Relaxed structures: SbSI

In SbSI, one S atom in 8 was replaced by Cl, As or Se. All runs used one cell of 24 atoms, in which the atoms and the lattice relaxed.

Cl substituting for S in SbSI (Pnma), 1 in 8, spin-polarized, relaxed in PBE+D3(BJ) (VASP):
24
Lattice="0 -8.1402 0 8.4585 0 0.0992 0.1195 4.0701 10.1581" pbc="T T T"
Cl 6.971 -5.088 0.564
S 7.128 -1.018 0.585
Sb 1.498 -5.088 1.193
Sb 1.041 -1.018 1.337
I 4.132 -7.16 1.816
I 4.132 -3.015 1.816
I 8.422 -3.045 3.415
I 8.422 1.01 3.415
Sb 5.377 -1.018 3.848
Sb 5.315 -5.088 3.902
S 2.926 -5.088 4.647
S 2.983 -1.018 4.654
S 5.627 -3.085 5.608
S 5.627 1.05 5.608
Sb 3.252 -3.035 6.383
Sb 3.252 1 6.383
I 0.089 -1.018 6.809
I 0.095 -5.088 6.874
I 4.392 -1.018 8.409
I 4.402 3.053 8.488
Sb 7.499 -3.096 8.99
Sb 7.499 1.061 8.99
S 1.427 -2.99 9.677
S 1.427 0.955 9.677

As substituting for S in SbSI (Pnma), 1 in 8, spin-polarized, relaxed in PBE+D3(BJ) (VASP):
24
Lattice="0 -8.0715 0 8.4869 0 -0.0312 -0.0376 4.0358 10.1745" pbc="T T T"
S 7.178 -1.009 0.422
As 6.975 -5.045 0.547
Sb 1.099 -5.045 1.189
Sb 1.098 -1.009 1.235
I 4.146 -7.091 1.765
I 4.146 -2.998 1.765
I 8.346 -3.032 3.231
I 8.346 1.014 3.231
Sb 5.262 -5.045 3.868
Sb 5.273 -1.009 3.854
S 2.864 -5.045 4.608
S 2.877 -1.009 4.61
S 5.55 -3.037 5.598
S 5.55 1.019 5.598
Sb 3.148 -3.033 6.359
Sb 3.148 1.015 6.359
I 0.126 -5.045 6.704
I 0.078 -1.009 6.802
I 4.293 -1.009 8.439
I 4.324 3.027 8.441
Sb 7.435 -3.036 8.899
Sb 7.435 1.018 8.899
S 1.347 -3.048 9.649
S 1.347 1.03 9.649

Se substituting for S in SbSI (Pnma), 1 in 8, relaxed in PBE+D3(BJ) (VASP):
24
Lattice="0 -8.1244 0 8.4628 0 -0.0314 -0.0379 4.0622 10.1461" pbc="T T T"
S 7.127 -1.016 0.425
Se 7.012 -5.078 0.513
Sb 1.046 -1.016 1.245
Sb 1.083 -5.078 1.271
I 4.126 -7.123 1.742
I 4.126 -3.033 1.742
I 8.382 -3.035 3.308
I 8.382 1.004 3.308
Sb 5.273 -5.078 3.824
Sb 5.276 -1.016 3.821
S 2.884 -5.078 4.569
S 2.888 -1.016 4.576
S 5.547 -3.053 5.558
S 5.547 1.021 5.558
Sb 3.149 -3.05 6.311
Sb 3.149 1.019 6.311
I 0.121 -5.078 6.763
I 0.073 -1.016 6.797
I 4.262 -1.016 8.387
I 4.278 3.047 8.398
Sb 7.385 -3.074 8.814
Sb 7.385 1.043 8.814
S 1.297 -3.039 9.66
S 1.297 1.008 9.66
